Orthorhombic SrNiPdAlSi from first principles

This crystal was derived from SrPd2GaSi (P4/nmm) by making a 2 + 2 superlattice of Pd and Ni (110) planes (on the ordered crystal's own axes), then replacing Ga by Al.

The geometry is from r2SCAN (our DFT code, 500 eV cutoff) under symmetry constraints. Values from the hybrid HSE06 (our DFT code) and PBEsol (our DFT code) follow a separate relaxation.

Computing times, on virtual CPUs of a shared AMD EPYC server
Method | k-points | One run
r2SCAN (our DFT code) | 6×6×4 | 3 min on 2 CPUs
r2SCAN (VASP) | 6×6×4 | not given
PBEsol (our DFT code) | 6×6×4 | 3.6 min on 1 CPU
r2SCAN (our DFT code, second run) | 6×6×4 | 2.4 min on 2 CPUs
HSE06 (our DFT code) | 6×6×4 | 3.1 min on 16 CPUs
One run is the wall time to compute the 20-atom cell from scratch, at fixed geometry with those k-points, plus any analysis of its bands, orbitals and charges, which differs between methods.

The properties listed below are for a state with no moment on Ni. HSE06 tends to make a metal's bands too wide and its moments too large, so a GGA is often nearer to measurement. The density of states is a broadened average over interpolated bands, and can be 20% or more from the value at the Fermi level itself.

Method | Formation energy (eV/atom) | Volume per atom (Å³) | Density of states within 0.4 eV of E_F (states/eV per atom)
r2SCAN | −0.631 | 18.05 | 0.58
HSE06 | −0.642 | 18.08 | 0.50
PBEsol | −0.643 | 17.65 | 0.62

It has no band gap in r2SCAN. It has none in HSE06 either.

At 0 K, the machine-learned potential MACE-MPA-0 finds no imaginary vibration in a supercell of 80 atoms.

data_SrNiPdAlSi
_symmetry_space_group_name_H-M 'Pma2'
_symmetry_Int_Tables_number 28
_cell_length_a 5.907
_cell_length_b 10.223
_cell_length_c 5.979
_cell_angle_alpha 90
_cell_angle_beta 90
_cell_angle_gamma 90
loop_
_atom_site_label
_atom_site_fract_x
_atom_site_fract_y
_atom_site_fract_z
Si1 0.25 0.1199 0.2281
Si2 0.75 0.1087 0.7737
Al1 0 0.5 0.0169
Al2 0 0.5 0.4816
Sr1 0.75 0.2387 0.2541
Sr2 0.25 0.2444 0.7448
Ni1 0 0 0.0041
Pd1 0 0 0.499
Ni2 0.25 0.3587 0.2476
Pd2 0.25 0.6365 0.7502